Relaxed structures: Zr5TiSn2

In Zr5TiSn2, a fraction x of the Zr atoms was replaced by Hf. Every composition used one cell of 8 atoms with 5 of these sites, and the atoms and the lattice relaxed.

Zr5TiSn2 (I4/mmm), relaxed in GAM (VASP):
{"group": "I4/mmm", "cell": {"a": 6.26, "c": 8.886}, "sites": [["Sn", "4c", 0, 0.5, 0], ["Ti", "2b", 0, 0, 0.5], ["Zr", "2a", 0, 0, 0], ["Zr", "8f", 0.25, 0.25, 0.25]]}

Zr5TiSn2 (I4/mmm), relaxed in LDA (VASP):
{"group": "I4/mmm", "cell": {"a": 5.982, "c": 9.081}, "sites": [["Sn", "4c", 0, 0.5, 0], ["Ti", "2b", 0, 0, 0.5], ["Zr", "2a", 0, 0, 0], ["Zr", "8f", 0.25, 0.25, 0.25]]}

Zr5TiSn2 (I4/mmm), relaxed in r2SCAN+SOC (our DFT code):
{"group": "I4/mmm", "cell": {"a": 6.229, "c": 8.903}, "sites": [["Sn", "4c", 0, 0.5, 0], ["Ti", "2b", 0, 0, 0.5], ["Zr", "2a", 0, 0, 0], ["Zr", "8f", 0.25, 0.25, 0.25]]}

HfZr4TiSn2 (C2/m), relaxed in PBEsol (our DFT code):
{"group": "C2/m", "cell": {"a": 8.753, "b": 8.604, "c": 6.209, "beta": 134.79}, "sites": [["Hf", "2c", 0, 0, 0.5], ["Sn", "4e", 0.25, 0.25, 0], ["Ti", "2a", 0, 0, 0], ["Zr", "2b", 0, 0.5, 0], ["Zr", "2d", 0, 0.5, 0.5], ["Zr", "4f", 0.25, 0.25, 0.5]]}

HfZr4TiSn2 (C2/m), relaxed in GAM (VASP):
{"group": "C2/m", "cell": {"a": 8.812, "b": 8.777, "c": 6.28, "beta": 134.52}, "sites": [["Hf", "2a", 0, 0, 0], ["Sn", "4e", 0.25, 0.25, 0], ["Ti", "2c", 0, 0, 0.5], ["Zr", "2b", 0, 0.5, 0], ["Zr", "2d", 0, 0.5, 0.5], ["Zr", "4f", 0.25, 0.25, 0.5]]}

Hf3Zr2TiSn2 (Fmmm), relaxed in PBEsol (our DFT code):
{"group": "Fmmm", "cell": {"a": 8.582, "b": 8.738, "c": 8.776}, "sites": [["Hf", "4b", 0, 0, 0.5], ["Hf", "8c", 0, 0.25, 0.25], ["Sn", "8e", 0.25, 0.25, 0], ["Ti", "4a", 0, 0, 0], ["Zr", "8d", 0.25, 0, 0.25]]}

Hf3Zr2TiSn2 (Fmmm), relaxed in GAM (VASP):
{"group": "Fmmm", "cell": {"a": 8.692, "b": 8.836, "c": 8.92}, "sites": [["Hf", "4a", 0, 0, 0], ["Hf", "8c", 0, 0.25, 0.25], ["Sn", "8d", 0.25, 0, 0.25], ["Ti", "4b", 0, 0, 0.5], ["Zr", "8e", 0.25, 0.25, 0]]}

Hf3Zr2TiSn2 (Fmmm), relaxed in LDA (VASP):
{"group": "Fmmm", "cell": {"a": 8.454, "b": 8.641, "c": 8.775}, "sites": [["Hf", "4b", 0, 0, 0.5], ["Hf", "8c", 0, 0.25, 0.25], ["Sn", "8e", 0.25, 0.25, 0], ["Ti", "4a", 0, 0, 0], ["Zr", "8d", 0.25, 0, 0.25]]}

Hf3Zr2TiSn2 (Fmmm), relaxed in r2SCAN+SOC (our DFT code):
{"group": "Fmmm", "cell": {"a": 8.688, "b": 8.817, "c": 8.851}, "sites": [["Hf", "4a", 0, 0, 0], ["Hf", "8c", 0, 0.25, 0.25], ["Sn", "8d", 0.25, 0, 0.25], ["Ti", "4b", 0, 0, 0.5], ["Zr", "8e", 0.25, 0.25, 0]]}

Hf3Zr2TiSn2 (Fmmm), relaxed in HSE06 (our DFT code):
{"group": "Fmmm", "cell": {"a": 8.781, "b": 8.788, "c": 8.838}, "sites": [["Hf", "4a", 0, 0, 0], ["Hf", "8c", 0, 0.25, 0.25], ["Sn", "8d", 0.25, 0, 0.25], ["Ti", "4b", 0, 0, 0.5], ["Zr", "8e", 0.25, 0.25, 0]]}

Hf3Zr2TiSn2 (Fmmm), relaxed in HISS (our DFT code):
{"group": "Fmmm", "cell": {"a": 8.761, "b": 8.794, "c": 8.853}, "sites": [["Hf", "4a", 0, 0, 0], ["Hf", "8d", 0.25, 0, 0.25], ["Sn", "8c", 0, 0.25, 0.25], ["Ti", "4b", 0, 0, 0.5], ["Zr", "8e", 0.25, 0.25, 0]]}

Hf4ZrTiSn2 (I4/mmm), relaxed in PBEsol (our DFT code):
{"group": "I4/mmm", "cell": {"a": 6.149, "c": 8.669}, "sites": [["Hf", "8f", 0.25, 0.25, 0.25], ["Sn", "4c", 0, 0.5, 0], ["Ti", "2a", 0, 0, 0], ["Zr", "2b", 0, 0, 0.5]]}

Hf4ZrTiSn2 (I4/mmm), relaxed in GAM (VASP):
{"group": "I4/mmm", "cell": {"a": 6.26, "c": 8.695}, "sites": [["Hf", "8f", 0.25, 0.25, 0.25], ["Sn", "4c", 0, 0.5, 0], ["Ti", "2a", 0, 0, 0], ["Zr", "2b", 0, 0, 0.5]]}

Hf5TiSn2 (I4/mmm), relaxed in PBEsol (our DFT code):
{"group": "I4/mmm", "cell": {"a": 6.127, "c": 8.689}, "sites": [["Hf", "2a", 0, 0, 0], ["Hf", "8f", 0.25, 0.25, 0.25], ["Sn", "4c", 0, 0.5, 0], ["Ti", "2b", 0, 0, 0.5]]}

Hf5TiSn2 (I4/mmm), relaxed in GAM (VASP):
{"group": "I4/mmm", "cell": {"a": 6.223, "c": 8.753}, "sites": [["Hf", "2b", 0, 0, 0.5], ["Hf", "8f", 0.25, 0.25, 0.25], ["Sn", "4c", 0, 0.5, 0], ["Ti", "2a", 0, 0, 0]]}

Hf5TiSn2 (I4/mmm), relaxed in LDA (VASP):
{"group": "I4/mmm", "cell": {"a": 6.057, "c": 8.647}, "sites": [["Hf", "2a", 0, 0, 0], ["Hf", "8f", 0.25, 0.25, 0.25], ["Sn", "4c", 0, 0.5, 0], ["Ti", "2b", 0, 0, 0.5]]}

Hf5TiSn2 (I4/mmm), relaxed in r2SCAN+SOC (our DFT code):
{"group": "I4/mmm", "cell": {"a": 6.192, "c": 8.73}, "sites": [["Hf", "2b", 0, 0, 0.5], ["Hf", "8f", 0.25, 0.25, 0.25], ["Sn", "4c", 0, 0.5, 0], ["Ti", "2a", 0, 0, 0]]}

Hf5TiSn2 (I4/mmm), relaxed in HSE06 (our DFT code):
{"group": "I4/mmm", "cell": {"a": 6.219, "c": 8.752}, "sites": [["Hf", "2b", 0, 0, 0.5], ["Hf", "8f", 0.25, 0.25, 0.25], ["Sn", "4c", 0, 0.5, 0], ["Ti", "2a", 0, 0, 0]]}
